Magnetic moments of LuV2Co2B (Cmm2)

The starting structure is that of LuFe2Co2B (Cmm2), with Fe replaced by V.

Method
VASP relaxed the atoms and the lattice in PBE, with PBE PAW potentials (B, V_pv, Co, Lu_3), a 520 eV cutoff, Gaussian smearing of 0.1 eV and 6×6×4 k-points along the computed cell's own vectors. The spins are collinear and spin–orbit coupling is left out, so no moment has an orbital part. An atom's moment is the part within a sphere round it, so the atoms' moments needn't add up to the cell's.

Computing times, on virtual CPUs of a shared Intel Xeon server
Method | k-points | Work | Runs | Total CPU time
PBE (VASP) | 6×6×4 | 1 cell of 12 atoms, relaxed | 7 | 18 h
A total includes any relaxation, mostly from another method's geometry, and further runs for band edges, spin states, other properties or references, whose cells and meshes can differ.

The PBE formation energy is against the pure elements, each relaxed by the same method, and has no fitted corrections. In a test on known compounds, such values lay typically 0.05 eV per atom from measured enthalpies, and over 0.18 in one case of ten. It doesn't show whether the crystal is stable against other compounds.

Results
Property | Method and value
Net spin moment of the 12-atom cell | PBE gives 0.00 μB
Formation energy | PBE gives −0.226 eV/atom
Volume | PBE gives 13.16 Å³ per atom

In PBE the state given has no atom with a moment of 0.1 μB or more, and no gap or one of under 0.1 eV. Its spins started with sizes of 2.5 μB on V and 2.5 μB on Co. The crystal was first relaxed from a start with parallel spins, and two other patterns of signs were then tried at that geometry. Both ended with much the same moments as the first. An order that wasn't tried may lie lower. The relaxation kept the symmetry of the atoms and their starting spins. Any distortions of under 0.02 Å were then averaged out.

Structure
The crystal is orthorhombic, Cmm2 (No. 35), with a = 5.077 Å, b = 8.951 Å, c = 6.952 Å. These and the sites are of the conventional cell, and the computed one has 12 atoms.

Element | Site | Position | Spin moment in PBE (μB)
B | 4e | 0, 0.3476, 0.5112 | 0.00
V | 4c | 1/4, 1/4, 0.2811 | 0.00
V | 4e | 0, 0.3314, 0.9852 | 0.00
Co | 2b | 0, 1/2, 0.7238 | 0.00
Co | 4c | 1/4, 1/4, 0.7038 | 0.00
Co | 2b | 0, 1/2, 0.2845 | 0.00
Lu | 2a | 0, 0, 0.0060 | 0.00
Lu | 2a | 0, 0, 0.5233 | 0.00